Relaxed structures: Y2Sc2AlN5

The amount of Pb in Y2Sc2AlN5 was varied, by putting it in place of one Sc atom (site 1 of 2) in cells of 50, 30 and 20 atoms. In each cell the atoms and the lattice relaxed.

Y2Sc2AlN5 (Cm), relaxed in PBE (VASP):
{"group": "Cm", "cell": {"a": 10.762, "b": 3.237, "c": 8.046, "beta": 117.4}, "sites": [["Al", "2a", 0.1268, 0.5, 0.4373], ["N", "2a", 0.0118, 0, 0.4994], ["N", "2a", 0.0916, 0.5, 0.8774], ["N", "2a", 0.1921, 0, 0.3206], ["N", "2a", 0.2948, 0.5, 0.6834], ["N", "2a", 0.3757, 0, 0.0707], ["Sc", "2a", 0.1972, 0, 0.7924], ["Sc", "2a", 0.4078, 0, 0.6056], ["Y", "2a", 0.3054, 0.5, 0.2125], ["Y", "2a", 0.4969, 0.5, 0.0007]]}

Pb substituting for Sc (site 1 of 2) in Y2Sc2AlN5 (Cm), 10% Pb, relaxed in PBE (VASP):
50
Lattice="-3.8776 0 7.0926 5.4144 -8.1775 0.0471 5.4144 8.1775 0.0471" pbc="T T T"
Y 5.442 -4.902 0.048
Y 0.027 -0.004 0.001
Y 5.475 -1.648 0.052
Y 5.475 4.919 0.052
N 3.976 -6.542 0.93
N 3.936 -3.271 0.88
N 4.026 -0.086 0.854
N 4.026 3.357 0.854
N 3.936 6.542 0.88
Sc 2.487 -4.917 1.53
Sc 2.489 -1.661 1.501
Pb 2.493 1.635 1.517
Sc 2.489 4.932 1.501
Sc 7.901 0.01 1.577
N 1.013 -3.297 2.257
N 6.427 -1.609 2.304
N 0.925 -0.104 2.343
N 6.339 -4.803 2.391
N 6.446 1.635 2.36
Sc 4.897 -6.542 2.889
Sc 4.855 -3.25 2.862
Sc 4.969 0.004 2.883
Sc 4.969 3.267 2.883
Sc 4.855 6.521 2.862
N 3.382 -4.812 3.564
N 3.326 -1.61 3.606
N 8.796 -0.094 3.611
N 3.412 1.635 3.629
N 3.326 4.881 3.606
Al 1.851 -3.299 4.033
Al 7.265 -1.608 4.08
Al 1.86 -0.157 4.08
Al 1.86 3.428 4.08
Al 7.333 1.635 4.29
N 0.651 -4.859 4.848
N 0.696 -1.667 4.855
N 6.065 -0.048 4.895
N 0.656 1.635 4.881
N 0.696 4.938 4.855
Y 4.462 -4.894 5.63
Y -0.952 -0.013 5.583
Y 4.47 -1.635 5.677
Y 4.461 1.635 5.657
Y 4.47 4.906 5.677
N 2.858 -6.542 6.044
N -2.264 -1.601 6.615
N 3.15 0.002 6.624
N 3.15 3.269 6.624
N 3.15 -3.305 6.662
Y 1.591 1.635 7.112

Pb substituting for Sc (site 1 of 2) in Y2Sc2AlN5 (Cm), 16.7% Pb, spin-polarized, relaxed in PBE (VASP):
30
Lattice="-5.4328 -4.9434 -0.0176 -5.4328 4.9434 -0.0176 3.9295 0 -7.0959" pbc="T T T"
Y -1.447 -1.652 -7.107
Y -6.88 0.004 -7.124
N -2.904 -0.074 -6.346
N -2.904 3.37 -6.346
N -2.964 -3.296 -6.214
Pb -4.436 1.648 -5.652
Sc -4.436 -1.689 -5.6
Sc 0.997 0.041 -5.583
N -0.583 -1.565 -4.78
N -6.016 -0.083 -4.797
N -0.46 1.648 -4.82
Sc -2.012 -3.296 -4.262
Sc -2.007 0.005 -4.274
Sc -2.007 3.291 -4.274
N -3.56 -1.506 -3.601
N -3.56 4.801 -3.601
N -3.576 1.648 -3.507
Al -5.075 -0.098 -3.064
Al -5.075 3.394 -3.064
Al -5.101 -3.296 -2.894
N -6.315 -1.639 -2.292
N -0.882 -0.009 -2.274
N -6.3 1.648 -2.274
Y -2.482 -1.634 -1.525
Y -7.914 -0.014 -1.542
Y -2.499 1.648 -1.481
N -4.102 -3.296 -1.146
N -3.82 -0.014 -0.532
N -3.82 3.309 -0.532
Y -5.372 1.648 -0.023

Pb substituting for Sc (site 1 of 2) in Y2Sc2AlN5 (Cm), 25% Pb, spin-polarized, relaxed in PBE (VASP):
20
Lattice="-5.5244 1.7255 0.0562 -0.0297 6.8036 0.013 -1.4278 -1.7079 -7.0316" pbc="T T T"
Y -6.909 3.454 -6.911
N -2.853 -0.094 -6.266
N -2.861 3.467 -6.258
Sc -4.374 5.142 -5.527
Pb -4.422 1.73 -5.414
N -6.031 6.741 -4.699
N -6.042 3.529 -4.568
Sc -1.966 -0.006 -4.161
Sc -1.889 3.548 -4.243
N -3.489 4.85 -3.583
N -3.612 1.125 -3.383
Al -5.315 7 -2.862
Al -5.054 3.924 -2.825
N -1.002 -0.164 -2.211
N -0.841 3.528 -2.201
Y -2.531 1.673 -1.477
Y -2.564 5.097 -1.415
N -4.194 3.421 -1.092
N -3.923 6.818 -0.464
Y -5.454 1.753 -0.017

Pb substituting for Sc (site 1 of 2) in Y2Sc2AlN5 (Cm), 25% Pb, spin-polarized, relaxed in r2SCAN (VASP):
20
Lattice="-5.4929 1.7235 0.045 -0.0378 6.7688 0.0214 -1.4339 -1.7063 -7.0246" pbc="T T T"
Y -6.884 3.419 -6.91
N -2.853 -0.092 -6.257
N -2.868 3.426 -6.232
Sc -4.385 5.105 -5.514
Pb -4.419 1.722 -5.407
N -6.009 6.705 -4.693
N -5.99 3.525 -4.565
Sc -1.996 -0.041 -4.152
Sc -1.9 3.503 -4.224
N -3.47 4.865 -3.577
N -3.604 1.173 -3.404
Al -5.301 6.977 -2.872
Al -5.019 3.922 -2.83
N -1.004 -0.173 -2.214
N -0.831 3.514 -2.201
Y -2.518 1.655 -1.483
Y -2.551 5.057 -1.399
N -4.19 3.404 -1.125
N -3.904 6.788 -0.463
Y -5.424 1.746 -0.027
